Relaxed structures: MgCdHg2S4

In MgCdHg2S4, every Cd atom was replaced by Zn, Sn or Pb. Each began in the structure of MgCdHg2S4, and the atoms and the lattice relaxed within its symmetry.

MgCdHg2S4 (Cm), relaxed in PBEsol:
{"group": "Cm", "cell": {"a": 13.551, "b": 4.121, "c": 7.116, "beta": 100.19}, "sites": [["Cd", "2a", 0.4984, 0, 0.5], ["Hg", "2a", 0.2493, 0.5, 0.2471], ["Hg", "2a", 0.2524, 0, 0.7534], ["Mg", "2a", 0.4977, 0.5, 0.9982], ["S", "2a", 0.1816, 0, 0.0603], ["S", "2a", 0.1879, 0.5, 0.5633], ["S", "2a", 0.4397, 0.5, 0.3066], ["S", "2a", 0.4429, 0, 0.8211]]}

MgCdHg2S4 (Cm), relaxed in HSE06:
{"group": "Cm", "cell": {"a": 13.667, "b": 4.145, "c": 7.167, "beta": 100.13}, "sites": [["Cd", "2a", 0.4986, 0, 0.5001], ["Hg", "2a", 0.2491, 0.5, 0.2466], ["Hg", "2a", 0.2529, 0, 0.754], ["Mg", "2a", 0.498, 0.5, 0.9986], ["S", "2a", 0.1807, 0, 0.0597], ["S", "2a", 0.1882, 0.5, 0.5634], ["S", "2a", 0.4394, 0.5, 0.3047], ["S", "2a", 0.4431, 0, 0.8229]]}

MgCdHg2S4 (Cm), relaxed in HISS:
{"group": "Cm", "cell": {"a": 13.589, "b": 4.123, "c": 7.126, "beta": 100.14}, "sites": [["Cd", "2a", 0.4986, 0, 0.5001], ["Hg", "2a", 0.2492, 0.5, 0.2468], ["Hg", "2a", 0.2527, 0, 0.7537], ["Mg", "2a", 0.4981, 0.5, 0.9987], ["S", "2a", 0.1812, 0, 0.0599], ["S", "2a", 0.1883, 0.5, 0.5634], ["S", "2a", 0.4392, 0.5, 0.3052], ["S", "2a", 0.4427, 0, 0.8222]]}

MgZnHg2S4 (Cm), relaxed in r2SCAN:
{"group": "Cm", "cell": {"a": 13.45, "b": 4.037, "c": 7.014, "beta": 99.86}, "sites": [["Hg", "2a", 0.2434, 0, 0.7445], ["Hg", "2a", 0.2492, 0.5, 0.2527], ["Mg", "2a", 0.0022, 0, 0.0021], ["S", "2a", 0.0523, 0, 0.6743], ["S", "2a", 0.0568, 0.5, 0.1959], ["S", "2a", 0.3184, 0.5, 0.9383], ["S", "2a", 0.326, 0, 0.4434], ["Zn", "2a", 0.0017, 0.5, 0.4989]]}

MgZnHg2S4 (Cm), relaxed in HSE06:
{"group": "Cm", "cell": {"a": 13.437, "b": 4.051, "c": 7.03, "beta": 99.94}, "sites": [["Hg", "2a", 0.2506, 0, 0.7476], ["Hg", "2a", 0.2551, 0.5, 0.2543], ["Mg", "2a", 0.498, 0.5, 0.9983], ["S", "2a", 0.1758, 0.5, 0.5575], ["S", "2a", 0.1823, 0, 0.0616], ["S", "2a", 0.443, 0, 0.8055], ["S", "2a", 0.4467, 0.5, 0.3242], ["Zn", "2a", 0.4984, 0, 0.501]]}

MgZnHg2S4 (Cm), relaxed in HISS:
{"group": "Cm", "cell": {"a": 13.357, "b": 4.026, "c": 6.993, "beta": 99.92}, "sites": [["Hg", "2a", 0.2504, 0, 0.7473], ["Hg", "2a", 0.2552, 0.5, 0.2548], ["Mg", "2a", 0.4981, 0.5, 0.9984], ["S", "2a", 0.1758, 0.5, 0.5575], ["S", "2a", 0.1829, 0, 0.0617], ["S", "2a", 0.4427, 0, 0.8045], ["S", "2a", 0.4466, 0.5, 0.3249], ["Zn", "2a", 0.4985, 0, 0.5009]]}

MgSnHg2S4 (Cm), relaxed in r2SCAN:
{"group": "Cm", "cell": {"a": 14.906, "b": 4.08, "c": 6.975, "beta": 114.96}, "sites": [["Hg", "2a", 0.2533, 0, 0.6593], ["Hg", "2a", 0.2584, 0.5, 0.1741], ["Mg", "2a", 0.0136, 0, 0.0997], ["S", "2a", 0.1557, 0, 0.972], ["S", "2a", 0.1666, 0.5, 0.4407], ["S", "2a", 0.43, 0, 0.8956], ["S", "2a", 0.441, 0.5, 0.369], ["Sn", "2a", 0.0314, 0.5, 0.6396]]}

MgSnHg2S4 (Cm), relaxed in HSE06:
{"group": "Cm", "cell": {"a": 14.882, "b": 4.1, "c": 7.026, "beta": 115.0}, "sites": [["Hg", "2a", 0.2539, 0, 0.6618], ["Hg", "2a", 0.2563, 0.5, 0.1761], ["Mg", "2a", 0.011, 0, 0.0918], ["S", "2a", 0.1566, 0, 0.9792], ["S", "2a", 0.1709, 0.5, 0.4509], ["S", "2a", 0.4306, 0, 0.8944], ["S", "2a", 0.4404, 0.5, 0.3633], ["Sn", "2a", 0.0304, 0.5, 0.6326]]}

MgSnHg2S4 (Cm), relaxed in HISS:
{"group": "Cm", "cell": {"a": 14.8, "b": 4.084, "c": 6.986, "beta": 114.69}, "sites": [["Hg", "2a", 0.2533, 0, 0.6646], ["Hg", "2a", 0.2559, 0.5, 0.1755], ["Mg", "2a", 0.011, 0, 0.0903], ["S", "2a", 0.1586, 0, 0.9799], ["S", "2a", 0.1728, 0.5, 0.4535], ["S", "2a", 0.43, 0, 0.894], ["S", "2a", 0.4396, 0.5, 0.363], ["Sn", "2a", 0.0288, 0.5, 0.6292]]}

MgPbHg2S4 (Cm), unstable to distortion according to a learned potential, relaxed in r2SCAN:
{"group": "Cm", "cell": {"a": 14.144, "b": 4.175, "c": 7.519, "beta": 103.9}, "sites": [["Hg", "2a", 0.2466, 0.5, 0.215], ["Hg", "2a", 0.2528, 0, 0.7418], ["Mg", "2a", 0.4957, 0.5, 0.0199], ["Pb", "2a", 0.0058, 0.5, 0.5329], ["S", "2a", 0.174, 0, 0.032], ["S", "2a", 0.2053, 0.5, 0.5374], ["S", "2a", 0.4346, 0, 0.8723], ["S", "2a", 0.4351, 0.5, 0.2987]]}

MgPbHg2S4 (Cm), unstable to distortion according to a learned potential, relaxed in HSE06:
{"group": "Cm", "cell": {"a": 14.191, "b": 4.182, "c": 7.498, "beta": 103.63}, "sites": [["Hg", "2a", 0.2454, 0.5, 0.2182], ["Hg", "2a", 0.2539, 0, 0.7455], ["Mg", "2a", 0.4961, 0.5, 0.0175], ["Pb", "2a", 0.0049, 0.5, 0.5271], ["S", "2a", 0.1749, 0, 0.0358], ["S", "2a", 0.2062, 0.5, 0.5427], ["S", "2a", 0.4332, 0.5, 0.2951], ["S", "2a", 0.4354, 0, 0.8682]]}

MgPbHg2S4 (Cm), unstable to distortion according to a learned potential, relaxed in HISS:
{"group": "Cm", "cell": {"a": 14.113, "b": 4.152, "c": 7.462, "beta": 103.9}, "sites": [["Hg", "2a", 0.2463, 0.5, 0.2183], ["Hg", "2a", 0.2536, 0, 0.7436], ["Mg", "2a", 0.4963, 0.5, 0.018], ["Pb", "2a", 0.0054, 0.5, 0.5292], ["S", "2a", 0.1754, 0, 0.034], ["S", "2a", 0.2053, 0.5, 0.5396], ["S", "2a", 0.4338, 0, 0.8705], ["S", "2a", 0.434, 0.5, 0.2968]]}

MgPbHg2S4 (Cm), held on the lattice of MgCdHg2S4, relaxed in PBEsol:
{"group": "Cm", "cell": {"a": 13.551, "b": 4.121, "c": 7.116, "beta": 100.2}, "sites": [["Hg", "2a", 0.2498, 0.5, 0.1839], ["Hg", "2a", 0.2552, 0, 0.7085], ["Mg", "2a", 0.4967, 0.5, 0.0338], ["Pb", "2a", 0.0071, 0.5, 0.5582], ["S", "2a", 0.1735, 0, 0.0159], ["S", "2a", 0.2068, 0.5, 0.5212], ["S", "2a", 0.4269, 0, 0.9013], ["S", "2a", 0.434, 0.5, 0.3271]]}

MgPbHg2S4 (Cm), held on the lattice of MgCdHg2S4, relaxed in r2SCAN:
{"group": "Cm", "cell": {"a": 13.664, "b": 4.146, "c": 7.167, "beta": 100.13}, "sites": [["Hg", "2a", 0.2499, 0.5, 0.1839], ["Hg", "2a", 0.2561, 0, 0.711], ["Mg", "2a", 0.4956, 0.5, 0.0326], ["Pb", "2a", 0.0073, 0.5, 0.5555], ["S", "2a", 0.1716, 0, 0.0179], ["S", "2a", 0.2071, 0.5, 0.5233], ["S", "2a", 0.428, 0, 0.9007], ["S", "2a", 0.4344, 0.5, 0.3251]]}

MgPbHg2S4 (Cm), held on the lattice of MgCdHg2S4, relaxed in HSE06:
{"group": "Cm", "cell": {"a": 13.668, "b": 4.145, "c": 7.167, "beta": 100.13}, "sites": [["Hg", "2a", 0.2455, 0.5, 0.2022], ["Hg", "2a", 0.2545, 0, 0.7312], ["Mg", "2a", 0.4954, 0.5, 0.0197], ["Pb", "2a", 0.0054, 0.5, 0.5348], ["S", "2a", 0.1736, 0, 0.0321], ["S", "2a", 0.2099, 0.5, 0.541], ["S", "2a", 0.4318, 0.5, 0.3077], ["S", "2a", 0.4339, 0, 0.8814]]}

MgPbHg2S4 (Cm), held on the lattice of MgCdHg2S4, relaxed in HISS:
{"group": "Cm", "cell": {"a": 13.589, "b": 4.123, "c": 7.126, "beta": 100.14}, "sites": [["Hg", "2a", 0.2472, 0.5, 0.1964], ["Hg", "2a", 0.2542, 0, 0.7241], ["Mg", "2a", 0.4958, 0.5, 0.0235], ["Pb", "2a", 0.0059, 0.5, 0.5417], ["S", "2a", 0.1738, 0, 0.0276], ["S", "2a", 0.2092, 0.5, 0.5346], ["S", "2a", 0.4309, 0, 0.8882], ["S", "2a", 0.4329, 0.5, 0.3138]]}
